Orthorhombic Zr2Ti4VN7 from first principles

The starting structure is that of TiN (Fm-3m), with 2/7 of the Ti replaced by Zr and 1/7 of the Ti replaced by V in one ordered arrangement.

How was it computed?
Structure relaxed by r2SCAN in our DFT code. Also run on that structure: the hybrid HSE06 (our DFT code). Relaxed separately: PBEsol (our DFT code) and the machine-learned potential MACE-MPA-0.

Computing times, on virtual CPUs of a shared AMD EPYC server
Method | k-points | One run
r2SCAN (our DFT code) | 11×11×11 | 3.2 min on 2 CPUs
r2SCAN (VASP) | 11×11×11 | not given
PBEsol (our DFT code) | 11×11×11 | 79 s on 4 CPUs
rMS-RPBEl (VASP) | 11×11×11 | not given
r2SCAN (our DFT code, second run) | 11×11×11 | 2.3 min on 2 CPUs
HSE06 (our DFT code) | 10×10×10 | 2 min on 16 CPUs
MACE-MPA-0 | n/a | under 1 s on 1 CPU
One run is the wall time to compute the 14-atom cell from scratch, at fixed geometry with those k-points, plus any analysis of its bands, orbitals and charges, which differs between methods.

HSE06 tends to make a metal's bands too wide and its moments too large, so a GGA is often nearer to measurement. The density of states is a broadened average over interpolated bands, and can be 20% or more from the value at the Fermi level itself.

Where are the atoms?
Orthorhombic, Imm2 (No. 44), with a = 3.066 Å, b = 4.342 Å, c = 21.411 Å
N 2b (1/2, 0, 0.4930), 2b (1/2, 0, 0.0688), 2b (0, 1/2, 0.1435), 2b (1/2, 0, 0.2170), 2b (0, 1/2, 0.2929), 2b (1/2, 0, 0.3573), 2b (0, 1/2, 0.4277)
Ti 2a (0, 0, 0.9940), 2a (0, 0, 0.1430), 2a (0, 0, 0.2914), 2a (0, 0, 0.4243)
V 2a (0, 0, 0.8603)
Zr 2a (0, 0, 0.5688), 2a (0, 0, 0.7178)

What is known of its stability?
At 0 K, MACE-MPA-0 finds no imaginary vibration in a supercell of 56 atoms.

What does the calculation predict?
Property | r2SCAN | PBEsol | MACE-MPA-0 | HSE06
Formation energy (eV/atom) | −1.771 | −1.754 | −1.608 | n/a
Bulk modulus (GPa) | n/a | 288 | 246 | n/a
Density of states within 0.4 eV of E_F (states/eV per atom) | 0.47 | 0.47 | n/a | 0.38
Shear modulus (GPa) | n/a | 179 | 124 | n/a

PBEsol+DMFT in the program w2dynamics has no result, as it moved more charge than its fixed density allows.